Relaxed structures: GaInSb2

One point defect at a time was put into GaInSb2: In vacancy; Sb-on-In antisite. The perfect cell has 36 atoms. Its lattice was held, and the atoms relaxed.

A neutral In vacancy in GaInSb2 (P3m1), 36-atom cell, relaxed in PBE (VASP):
{"group": "R3m", "cell": {"a": 13.598, "c": 22.425}, "sites": [["Ga", "9b", 0.1053, 0.2106, 0.3324], ["Ga", "9b", 0.1093, 0.5546, 0.3319], ["Ga", "9b", 0.1099, 0.2198, 0.0033], ["In", "3a", 0, 0, 0.5018], ["In", "3a", 0, 0, 0.8337], ["In", "18c", 0.003, 0.3256, 0.1674], ["Sb", "3a", 0, 0, 0.2797], ["Sb", "3a", 0, 0, 0.6297], ["Sb", "3a", 0, 0, 0.9606], ["Sb", "9b", 0.0908, 0.1815, 0.1236], ["Sb", "9b", 0.1088, 0.5544, 0.4527], ["Sb", "9b", 0.1106, 0.5553, 0.1206], ["Sb", "18c", 0.0027, 0.3356, 0.9631]]}

A neutral Sb-on-In antisite in GaInSb2 (P3m1), 36-atom cell, spin-polarized, relaxed in PBE (VASP):
{"group": "R3m", "cell": {"a": 13.598, "c": 22.425}, "sites": [["Ga", "9b", 0.1097, 0.5548, 0.0013], ["Ga", "9b", 0.1104, 0.5552, 0.6632], ["Ga", "9b", 0.111, 0.5555, 0.3326], ["In", "3a", 0, 0, 0.5017], ["In", "3a", 0, 0, 0.8335], ["In", "18c", 0.0004, 0.3322, 0.8349], ["Sb", "3a", 0, 0, 0.1668], ["Sb", "3a", 0, 0, 0.303], ["Sb", "3a", 0, 0, 0.6297], ["Sb", "3a", 0, 0, 0.9617], ["Sb", "9b", 0.1047, 0.5524, 0.7838], ["Sb", "9b", 0.1111, 0.2221, 0.455], ["Sb", "9b", 0.1111, 0.2221, 0.7866], ["Sb", "18c", 0.0007, 0.3335, 0.2961]]}
